Relaxed structures: Al3GaO6

In Al3GaO6, one Ga atom in 4 was replaced by Zn or Ge. All runs used one cell of 40 atoms, in which the atoms and the lattice relaxed.

Zn substituting for Ga in Al3GaO6 (Cm), 1 in 4, spin-polarized, relaxed in PBE:
40
Lattice="-6.7405 2.7885 1.4927 -5.3834 -2.7817 -4.4786 1.3571 -5.5715 5.9725" pbc="T T T"
Zn -7.487 -1.901 -2.985
Al -6.044 -4.43 -1.485
O -3.54 -2.524 -1.484
Al -4.65 -1.128 -1.492
Al -10.005 -0.885 -1.51
O -7.291 -3.18 -1.428
O -8.091 -0.521 -1.43
O -1.905 -0.398 -0.062
O -5.075 -4.253 0
Al -3.258 -3.673 0.005
O -9.539 -2.178 0.013
Ga -7.504 -1.888 -0.009
O -5.609 -1.309 -0.006
O -6.44 1.328 -0.007
O -6.727 -6.089 1.43
Al -3.292 -6.703 1.494
O -2.785 -4.956 1.486
Al -6.043 -4.422 1.487
O -10.994 -4.087 1.499
O -7.242 -3.112 1.498
O -3.552 -2.52 1.497
O 0.28 -1.446 1.499
Al -4.662 -1.124 1.492
O -8.051 -0.547 1.501
O -4.224 0.624 1.494
Al -7.393 1.143 1.487
O -4.2 -6.862 2.987
O -8.906 -5.285 2.978
O -5.091 -4.264 2.987
Al -3.265 -3.674 2.985
O -1.317 -3.337 2.979
Ga -7.494 -1.884 2.985
O -5.611 -1.302 2.988
O -2.792 -4.956 4.474
Ga -0.761 -4.678 4.489
Al -6.049 -4.425 4.483
O -7.246 -3.113 4.472
O -3.557 -2.524 4.475
Al -4.668 -1.133 4.481
Al -3.256 -3.677 5.985

Ge substituting for Ga in Al3GaO6 (Cm), 1 in 4, spin-polarized, relaxed in PBE:
40
Lattice="-6.7651 2.7886 1.4968 -5.4042 -2.7851 -4.4896 1.3606 -5.5736 5.9864" pbc="T T T"
Ge -7.498 -1.953 -2.994
Al -6.042 -4.447 -1.488
O -7.278 -3.16 -1.467
O -3.562 -2.527 -1.47
Al -4.659 -1.138 -1.481
Al -10.047 -0.858 -1.484
O -8.131 -0.503 -1.391
O -5.1 -4.253 0.003
Al -3.285 -3.663 0.009
O -9.571 -2.191 0.008
Ga -7.547 -1.875 0.014
O -5.648 -1.31 -0.009
O -1.874 -0.376 -0.031
O -6.458 1.332 -0.002
O -6.769 -6.079 1.388
Al -3.284 -6.713 1.482
O -2.8 -4.962 1.491
Al -6.071 -4.419 1.486
O -11.036 -4.097 1.506
O -7.272 -3.109 1.497
O -3.579 -2.52 1.503
O 0.291 -1.45 1.499
Al -4.718 -1.156 1.498
O -8.09 -0.545 1.515
O -4.199 0.591 1.499
Al -7.397 1.126 1.489
O -4.189 -6.904 2.989
O -8.928 -5.304 2.981
O -5.128 -4.28 2.991
Al -3.3 -3.669 2.99
O -1.33 -3.333 2.978
Ga -7.537 -1.89 2.996
O -5.655 -1.301 2.998
O -2.802 -4.967 4.487
Ga -0.769 -4.655 4.475
Al -6.068 -4.414 4.501
O -7.273 -3.108 4.493
O -3.591 -2.525 4.469
Al -4.7 -1.144 4.488
Al -3.281 -3.654 5.968
